Relaxed structures: BNH2

Hydrostatic pressure was applied to BNH2. The atoms and the lattice relaxed at each pressure.

BNH2 (P43212), relaxed in r2SCAN+D3(BJ):
{"group": "P4_32_12", "cell": {"a": 5.25, "c": 15.93}, "sites": [["B", "4a", 0.1596, 0.1596, 0], ["B", "8b", 0.0629, 0.1589, 0.3092], ["H", "4a", 0.0012, 0.0012, 0.5], ["H", "4a", 0.1794, 0.8206, 0.25], ["H", "8b", 0.0059, 0.3767, 0.0987], ["H", "8b", 0.1707, 0.235, 0.6422], ["N", "4a", 0.0436, 0.9564, 0.25], ["N", "8b", 0.134, 0.6536, 0.8083]]}

BNH2 (P43212), relaxed in rVV10:
{"group": "P4_32_12", "cell": {"a": 5.241, "c": 16.034}, "sites": [["B", "4a", 0.1584, 0.1584, 0], ["B", "8b", 0.0641, 0.1573, 0.3097], ["H", "4a", 0.0034, 0.0034, 0.5], ["H", "4a", 0.183, 0.817, 0.25], ["H", "8b", 0.0054, 0.3752, 0.0996], ["H", "8b", 0.1684, 0.2363, 0.6415], ["N", "4a", 0.0456, 0.9544, 0.25], ["N", "8b", 0.1349, 0.6541, 0.8088]]}

BNH2 (P43212), relaxed in r2SCAN+D4:
{"group": "P4_32_12", "cell": {"a": 5.277, "c": 15.947}, "sites": [["B", "4a", 0.1604, 0.1604, 0], ["B", "8b", 0.062, 0.1594, 0.309], ["H", "4a", 0.0003, 0.0003, 0], ["H", "4a", 0.1776, 0.8224, 0.25], ["H", "8b", 0.0069, 0.3769, 0.0983], ["H", "8b", 0.1714, 0.2336, 0.6426], ["N", "4a", 0.0425, 0.9575, 0.25], ["N", "8b", 0.1339, 0.6539, 0.808]]}

BNH2 (P43212), relaxed in HSE06+D3(BJ):
{"group": "P4_32_12", "cell": {"a": 5.292, "c": 16.196}, "sites": [["B", "4a", 0.162, 0.162, 0], ["B", "8b", 0.0594, 0.1573, 0.3086], ["H", "4a", 0.0024, 0.0024, 0], ["H", "4a", 0.1765, 0.8235, 0.25], ["H", "8b", 0.0123, 0.3738, 0.098], ["H", "8b", 0.1682, 0.2292, 0.6432], ["N", "4a", 0.042, 0.958, 0.25], ["N", "8b", 0.1357, 0.6574, 0.8078]]}

BNH2 (P43212), at 0.5 GPa, relaxed in r2SCAN+D3(BJ):
{"group": "P4_32_12", "cell": {"a": 5.201, "c": 15.508}, "sites": [["B", "4a", 0.1546, 0.1546, 0], ["B", "8b", 0.064, 0.1649, 0.3096], ["H", "4a", 0.0077, 0.0077, 0.5], ["H", "4a", 0.179, 0.821, 0.25], ["H", "8b", 0.0048, 0.6224, 0.5995], ["H", "8b", 0.179, 0.2398, 0.6415], ["N", "4a", 0.042, 0.958, 0.25], ["N", "8b", 0.1348, 0.646, 0.8088]]}

BNH2 (P43212), at 0.5 GPa, relaxed in rVV10:
{"group": "P4_32_12", "cell": {"a": 5.182, "c": 15.76}, "sites": [["B", "4a", 0.1536, 0.1536, 0], ["B", "8b", 0.0652, 0.1617, 0.31], ["H", "4a", 0.0099, 0.0099, 0.5], ["H", "4a", 0.1839, 0.8161, 0.25], ["H", "8b", 0.0039, 0.6246, 0.6002], ["H", "8b", 0.1743, 0.2406, 0.6409], ["N", "4a", 0.045, 0.955, 0.25], ["N", "8b", 0.136, 0.6478, 0.8092]]}

BNH2 (P43212), at 0.5 GPa, relaxed in r2SCAN+D4:
{"group": "P4_32_12", "cell": {"a": 5.215, "c": 15.567}, "sites": [["B", "4a", 0.155, 0.155, 0], ["B", "8b", 0.0633, 0.1648, 0.3095], ["H", "4a", 0.0068, 0.0068, 0.5], ["H", "4a", 0.1781, 0.8219, 0.25], ["H", "8b", 0.0038, 0.6226, 0.5992], ["H", "8b", 0.1787, 0.2385, 0.6417], ["N", "4a", 0.0415, 0.9585, 0.25], ["N", "8b", 0.1349, 0.6465, 0.8086]]}

BNH2 (P43212), at 0.5 GPa, relaxed in HSE06+D3(BJ):
{"group": "P4_32_12", "cell": {"a": 5.209, "c": 15.835}, "sites": [["B", "4a", 0.1558, 0.1558, 0], ["B", "8b", 0.0609, 0.1622, 0.3092], ["H", "4a", 0.0062, 0.0062, 0.5], ["H", "4a", 0.1783, 0.8217, 0.25], ["H", "8b", 0.0011, 0.3734, 0.0992], ["H", "8b", 0.1746, 0.2346, 0.642], ["N", "4a", 0.0417, 0.9583, 0.25], ["N", "8b", 0.1373, 0.6497, 0.8086]]}

BNH2 (P43212), at 1 GPa, relaxed in r2SCAN+D3(BJ):
{"group": "P4_32_12", "cell": {"a": 5.151, "c": 15.279}, "sites": [["B", "4a", 0.1505, 0.1505, 0], ["B", "8b", 0.0647, 0.1687, 0.3099], ["H", "4a", 0.0133, 0.0133, 0.5], ["H", "4a", 0.1797, 0.8203, 0.25], ["H", "8b", 0.0126, 0.6226, 0.6001], ["H", "8b", 0.1838, 0.2431, 0.6409], ["N", "4a", 0.0413, 0.9587, 0.25], ["N", "8b", 0.1359, 0.6406, 0.8092]]}

BNH2 (P43212), at 1 GPa, relaxed in rVV10:
{"group": "P4_32_12", "cell": {"a": 5.136, "c": 15.552}, "sites": [["B", "4a", 0.1498, 0.1498, 0], ["B", "8b", 0.066, 0.165, 0.3103], ["H", "4a", 0.0151, 0.0151, 0.5], ["H", "4a", 0.1846, 0.8154, 0.25], ["H", "8b", 0.011, 0.6248, 0.6007], ["H", "8b", 0.1787, 0.2437, 0.6405], ["N", "4a", 0.0445, 0.9555, 0.25], ["N", "8b", 0.137, 0.6429, 0.8096]]}

BNH2 (P43212), at 1 GPa, relaxed in r2SCAN+D4:
{"group": "P4_32_12", "cell": {"a": 5.162, "c": 15.335}, "sites": [["B", "4a", 0.1508, 0.1508, 0], ["B", "8b", 0.0641, 0.1685, 0.3098], ["H", "4a", 0.0126, 0.0126, 0.5], ["H", "4a", 0.179, 0.821, 0.25], ["H", "8b", 0.0117, 0.6229, 0.5998], ["H", "8b", 0.1834, 0.2419, 0.6411], ["N", "4a", 0.0409, 0.9591, 0.25], ["N", "8b", 0.1361, 0.6411, 0.809]]}

BNH2 (P43212), at 1 GPa, relaxed in HSE06+D3(BJ):
{"group": "P4_32_12", "cell": {"a": 5.147, "c": 15.581}, "sites": [["B", "4a", 0.1514, 0.1514, 0], ["B", "8b", 0.0624, 0.1657, 0.3096], ["H", "4a", 0.0125, 0.0125, 0.5], ["H", "4a", 0.18, 0.82, 0.25], ["H", "8b", 0.0074, 0.6266, 0.5999], ["H", "8b", 0.1793, 0.2391, 0.6413], ["N", "4a", 0.0417, 0.9583, 0.25], ["N", "8b", 0.1382, 0.6441, 0.8091]]}

BNH2 (P43212), at 1.5 GPa, relaxed in r2SCAN+D3(BJ):
{"group": "P4_32_12", "cell": {"a": 5.111, "c": 15.095}, "sites": [["B", "4a", 0.147, 0.147, 0], ["B", "8b", 0.0653, 0.1718, 0.3101], ["H", "4a", 0.018, 0.018, 0.5], ["H", "4a", 0.1801, 0.8199, 0.25], ["H", "8b", 0.019, 0.6228, 0.6005], ["H", "8b", 0.1878, 0.2458, 0.6406], ["N", "4a", 0.0407, 0.9593, 0.25], ["N", "8b", 0.1362, 0.3631, 0.0595]]}

BNH2 (P43212), at 1.5 GPa, relaxed in rVV10:
{"group": "P4_32_12", "cell": {"a": 5.1, "c": 15.371}, "sites": [["B", "4a", 0.1468, 0.1468, 0], ["B", "8b", 0.0668, 0.1679, 0.3105], ["H", "4a", 0.0192, 0.0192, 0.5], ["H", "4a", 0.1852, 0.8148, 0.25], ["H", "8b", 0.017, 0.6246, 0.6011], ["H", "8b", 0.1825, 0.2464, 0.6401], ["N", "4a", 0.0441, 0.9559, 0.25], ["N", "8b", 0.1377, 0.6389, 0.8099]]}

BNH2 (P43212), at 1.5 GPa, relaxed in r2SCAN+D4:
{"group": "P4_32_12", "cell": {"a": 5.12, "c": 15.149}, "sites": [["B", "4a", 0.1473, 0.1473, 0], ["B", "8b", 0.0648, 0.1715, 0.31], ["H", "4a", 0.0174, 0.0174, 0.5], ["H", "4a", 0.1796, 0.8204, 0.25], ["H", "8b", 0.0182, 0.623, 0.6003], ["H", "8b", 0.1874, 0.2447, 0.6407], ["N", "4a", 0.0404, 0.9596, 0.25], ["N", "8b", 0.1367, 0.363, 0.0594]]}

BNH2 (P43212), at 1.5 GPa, relaxed in HSE06+D3(BJ):
{"group": "P4_32_12", "cell": {"a": 5.098, "c": 15.374}, "sites": [["B", "4a", 0.1477, 0.1477, 0], ["B", "8b", 0.0634, 0.1689, 0.3099], ["H", "4a", 0.0177, 0.0177, 0.5], ["H", "4a", 0.181, 0.819, 0.25], ["H", "8b", 0.0144, 0.6267, 0.6004], ["H", "8b", 0.1835, 0.2426, 0.6409], ["N", "4a", 0.0415, 0.9585, 0.25], ["N", "8b", 0.1391, 0.6394, 0.8095]]}

BNH2 (P43212), at 2 GPa, relaxed in r2SCAN+D3(BJ):
{"group": "P4_32_12", "cell": {"a": 5.076, "c": 14.947}, "sites": [["B", "4a", 0.1445, 0.1445, 0], ["B", "8b", 0.0662, 0.1738, 0.3104], ["H", "4a", 0.0215, 0.0215, 0.5], ["H", "4a", 0.1812, 0.8188, 0.25], ["H", "8b", 0.0238, 0.6227, 0.601], ["H", "8b", 0.1905, 0.2485, 0.6402], ["N", "4a", 0.0408, 0.9592, 0.25], ["N", "8b", 0.133, 0.3626, 0.0598]]}

BNH2 (P43212), at 2 GPa, relaxed in rVV10:
{"group": "P4_32_12", "cell": {"a": 5.069, "c": 15.215}, "sites": [["B", "4a", 0.1443, 0.1443, 0], ["B", "8b", 0.0674, 0.1702, 0.3107], ["H", "4a", 0.0226, 0.0226, 0.5], ["H", "4a", 0.1857, 0.8143, 0.25], ["H", "8b", 0.0218, 0.6245, 0.6015], ["H", "8b", 0.1856, 0.2488, 0.6397], ["N", "4a", 0.0438, 0.9562, 0.25], ["N", "8b", 0.1356, 0.3617, 0.0602]]}

BNH2 (P43212), at 2 GPa, relaxed in r2SCAN+D4:
{"group": "P4_32_12", "cell": {"a": 5.085, "c": 14.994}, "sites": [["B", "4a", 0.1446, 0.1446, 0], ["B", "8b", 0.0655, 0.1738, 0.3103], ["H", "4a", 0.0212, 0.0212, 0.5], ["H", "4a", 0.1804, 0.8196, 0.25], ["H", "8b", 0.0233, 0.6231, 0.6007], ["H", "8b", 0.1904, 0.2473, 0.6403], ["N", "4a", 0.0402, 0.9598, 0.25], ["N", "8b", 0.1332, 0.3623, 0.0597]]}

BNH2 (P43212), at 2 GPa, relaxed in HSE06+D3(BJ):
{"group": "P4_32_12", "cell": {"a": 5.065, "c": 15.149}, "sites": [["B", "4a", 0.1452, 0.1452, 0], ["B", "8b", 0.0646, 0.1717, 0.3101], ["H", "4a", 0.0212, 0.0212, 0.5], ["H", "4a", 0.1817, 0.8183, 0.25], ["H", "8b", 0.0201, 0.6258, 0.6009], ["H", "8b", 0.1875, 0.246, 0.6405], ["N", "4a", 0.0412, 0.9588, 0.25], ["N", "8b", 0.1355, 0.3609, 0.0598]]}
